Relaxed structures: Sn3Si4Ge7

The Si and Sn atoms of Sn3Si4Ge7 were arranged in different patterns on the sites that they share. All patterns used one cell of 14 atoms with 7 of these sites, and the atoms and the lattice relaxed.

Sn3Si4Ge7 (R3m), R3m order with 43% unlike pairs, relaxed in PBEsol (VASP):
{"group": "R3m", "cell": {"a": 4.087, "c": 70.32}, "sites": [["Ge", "3a", 0, 0, 0.0339], ["Ge", "3a", 0, 0, 0.1821], ["Ge", "3a", 0, 0, 0.3229], ["Ge", "3a", 0, 0, 0.4635], ["Ge", "3a", 0, 0, 0.6043], ["Ge", "3a", 0, 0, 0.7525], ["Ge", "3a", 0, 0, 0.8933], ["Si", "3a", 0, 0, 0.4295], ["Si", "3a", 0, 0, 0.5704], ["Si", "3a", 0, 0, 0.8591], ["Si", "3a", 0, 0, 0], ["Sn", "3a", 0, 0, 0.1445], ["Sn", "3a", 0, 0, 0.2854], ["Sn", "3a", 0, 0, 0.7149]]}

Sn3Si4Ge7 (R3m), R3m order with 14% unlike pairs, relaxed in PBEsol (VASP):
{"group": "R3m", "cell": {"a": 4.088, "c": 70.311}, "sites": [["Ge", "3a", 0, 0, 0.0299], ["Ge", "3a", 0, 0, 0.1852], ["Ge", "3a", 0, 0, 0.3189], ["Ge", "3a", 0, 0, 0.4665], ["Ge", "3a", 0, 0, 0.6076], ["Ge", "3a", 0, 0, 0.7481], ["Ge", "3a", 0, 0, 0.8964], ["Si", "3a", 0, 0, 0.2847], ["Si", "3a", 0, 0, 0.5734], ["Si", "3a", 0, 0, 0.8621], ["Si", "3a", 0, 0, 0.9959], ["Sn", "3a", 0, 0, 0.1475], ["Sn", "3a", 0, 0, 0.4292], ["Sn", "3a", 0, 0, 0.7109]]}
